Relaxed structures: La2Ag3CuAl4

One point defect at a time was put into La2Ag3CuAl4: La-on-Al antisite (site 1 of 3); Cu-on-Ag antisite (4-fold site). The perfect cell has 40 atoms. Its lattice was held, and the atoms relaxed.

La2Ag3CuAl4 (P-4m2), relaxed in PBEsol:
{"group": "P-4m2", "cell": {"a": 4.386, "c": 10.508}, "sites": [["Ag", "1b", 0.5, 0.5, 0], ["Ag", "2g", 0, 0.5, 0.6344], ["Al", "1c", 0.5, 0.5, 0.5], ["Al", "1d", 0, 0, 0.5], ["Al", "2g", 0, 0.5, 0.8778], ["Cu", "1a", 0, 0, 0], ["La", "2g", 0, 0.5, 0.2428]]}

A neutral La-on-Al antisite (site 1 of 3) in La2Ag3CuAl4 (P-4m2), 40-atom cell, relaxed in r2SCAN:
{"group": "I-4m2", "cell": {"a": 8.831, "c": 21.319}, "sites": [["Ag", "2a", 0, 0, 0], ["Ag", "2b", 0, 0, 0.5], ["Ag", "4f", 0, 0.5, 0.0013], ["Ag", "8i", 0, 0.2174, 0.1786], ["Ag", "8i", 0, 0.2551, 0.679], ["Al", "2d", 0, 0.5, 0.75], ["Al", "4e", 0, 0, 0.2583], ["Al", "8h", 0.2402, 0.2598, 0.75], ["Al", "8i", 0, 0.2502, 0.5584], ["Al", "8i", 0, 0.253, 0.0598], ["Cu", "8g", 0.2481, 0.2481, 0], ["La", "2c", 0, 0.5, 0.25], ["La", "8i", 0, 0.2423, 0.3828], ["La", "8i", 0, 0.2558, 0.8816]]}

A neutral La-on-Al antisite (site 1 of 3) in La2Ag3CuAl4 (P-4m2), 40-atom cell, relaxed in PBEsol:
{"group": "I-4m2", "cell": {"a": 8.772, "c": 21.016}, "sites": [["Ag", "2a", 0, 0, 0], ["Ag", "2b", 0, 0, 0.5], ["Ag", "4f", 0, 0.5, 0.0014], ["Ag", "8i", 0, 0.2173, 0.1792], ["Ag", "8i", 0, 0.2557, 0.6793], ["Al", "2d", 0, 0.5, 0.75], ["Al", "4e", 0, 0, 0.2594], ["Al", "8h", 0.2415, 0.2585, 0.75], ["Al", "8i", 0, 0.2501, 0.559], ["Al", "8i", 0, 0.2526, 0.0603], ["Cu", "8g", 0.2483, 0.2483, 0], ["La", "2c", 0, 0.5, 0.25], ["La", "8i", 0, 0.2434, 0.3824], ["La", "8i", 0, 0.2555, 0.8815]]}

A neutral Cu-on-Ag antisite (4-fold site) in La2Ag3CuAl4 (P-4m2), 40-atom cell, relaxed in r2SCAN:
{"group": "I-4m2", "cell": {"a": 8.831, "c": 21.319}, "sites": [["Ag", "2b", 0, 0, 0.5], ["Ag", "4f", 0, 0.5, 0.0007], ["Ag", "8i", 0, 0.2499, 0.6827], ["Ag", "8i", 0, 0.2502, 0.181], ["Al", "2c", 0, 0.5, 0.25], ["Al", "2d", 0, 0.5, 0.75], ["Al", "4e", 0, 0, 0.2497], ["Al", "8h", 0.2492, 0.2508, 0.25], ["Al", "8i", 0, 0.2388, 0.0569], ["Al", "8i", 0, 0.2493, 0.5609], ["Cu", "2a", 0, 0, 0], ["Cu", "8g", 0.2482, 0.2482, 0.5], ["La", "8i", 0, 0.2479, 0.8799], ["La", "8i", 0, 0.2522, 0.3789]]}

A neutral Cu-on-Ag antisite (4-fold site) in La2Ag3CuAl4 (P-4m2), 40-atom cell, relaxed in PBEsol:
{"group": "I-4m2", "cell": {"a": 8.772, "c": 21.016}, "sites": [["Ag", "2b", 0, 0, 0.5], ["Ag", "4f", 0, 0.5, 0.0009], ["Ag", "8i", 0, 0.2498, 0.683], ["Ag", "8i", 0, 0.2503, 0.1812], ["Al", "2c", 0, 0.5, 0.25], ["Al", "2d", 0, 0.5, 0.75], ["Al", "4e", 0, 0, 0.2496], ["Al", "8h", 0.2491, 0.2509, 0.25], ["Al", "8i", 0, 0.2391, 0.0577], ["Al", "8i", 0, 0.2497, 0.5615], ["Cu", "2a", 0, 0, 0], ["Cu", "8g", 0.248, 0.248, 0.5], ["La", "8i", 0, 0.2481, 0.8801], ["La", "8i", 0, 0.2523, 0.3791]]}
